Relaxed structures: BaCaHfSnO6

In BaCaHfSnO6, every Ba atom was replaced by Sr or Pb. Each began in the structure of BaCaHfSnO6, and the atoms and the lattice relaxed within its symmetry.

BaCaHfSnO6 (F-43m), unstable to distortion according to a learned potential, relaxed in PBEsol (VASP):
{"group": "F-43m", "cell": {"a": 8.188}, "sites": [["Ba", "4c", 0.25, 0.25, 0.25], ["Ca", "4d", 0.25, 0.25, 0.75], ["Hf", "4a", 0, 0, 0], ["O", "24f", 0, 0, 0.2499], ["Sn", "4b", 0, 0, 0.5]]}

SrCaHfSnO6 (F-43m), unstable to distortion according to a learned potential, relaxed in PBEsol (VASP):
{"group": "F-43m", "cell": {"a": 8.119}, "sites": [["Ca", "4d", 0.25, 0.25, 0.75], ["Hf", "4a", 0, 0, 0], ["O", "24f", 0, 0, 0.2502], ["Sn", "4b", 0, 0, 0.5], ["Sr", "4c", 0.25, 0.25, 0.25]]}

SrCaHfSnO6 (F-43m), held on the lattice of BaCaHfSnO6, relaxed in PBEsol (VASP):
{"group": "F-43m", "cell": {"a": 8.188}, "sites": [["Ca", "4d", 0.25, 0.25, 0.75], ["Hf", "4a", 0, 0, 0], ["O", "24f", 0, 0, 0.2501], ["Sn", "4b", 0, 0, 0.5], ["Sr", "4c", 0.25, 0.25, 0.25]]}
